Relaxed structures: GaAlPSb

One point defect at a time was put into GaAlPSb: Ga-on-Al antisite; Sb vacancy. The perfect cell has 32 atoms. Its lattice was held, and the atoms relaxed.

A neutral Ga-on-Al antisite in GaAlPSb (Pmm2), 32-atom cell, relaxed in PBE (VASP):
{"group": "Fmm2", "cell": {"a": 16.551, "b": 16.575, "c": 11.746}, "sites": [["Al", "4a", 0, 0, 0.4856], ["Al", "8b", 0.25, 0.25, 0.4858], ["Al", "8c", 0, 0.2497, 0.4849], ["Al", "8d", 0.2498, 0, 0.9854], ["Ga", "4a", 0, 0, 0.9889], ["Ga", "16e", 0.1249, 0.1247, 0.7633], ["Ga", "16e", 0.1251, 0.1249, 0.2631], ["P", "8d", 0.1247, 0, 0.8761], ["P", "8d", 0.125, 0, 0.376], ["P", "16e", 0.1251, 0.2499, 0.8759], ["Sb", "8c", 0, 0.125, 0.625], ["Sb", "8c", 0, 0.1259, 0.1252], ["Sb", "16e", 0.2499, 0.1249, 0.6249]]}

A neutral Sb vacancy in GaAlPSb (Pmm2), 32-atom cell, relaxed in PBE (VASP):
{"group": "Fmm2", "cell": {"a": 16.551, "b": 16.575, "c": 11.746}, "sites": [["Al", "8c", 0, 0.0859, 0.1017], ["Al", "8c", 0, 0.1361, 0.6206], ["Al", "16e", 0.2474, 0.1223, 0.1087], ["Ga", "8d", 0.0851, 0, 0.3976], ["Ga", "8d", 0.1358, 0, 0.879], ["Ga", "16e", 0.1221, 0.2475, 0.3896], ["P", "16e", 0.1228, 0.1259, 0.5076], ["P", "16e", 0.1248, 0.1231, 0.9951], ["Sb", "4a", 0, 0, 0.7494], ["Sb", "8b", 0.25, 0.25, 0.25], ["Sb", "8c", 0, 0.2252, 0.2439], ["Sb", "8d", 0.2253, 0, 0.2553]]}
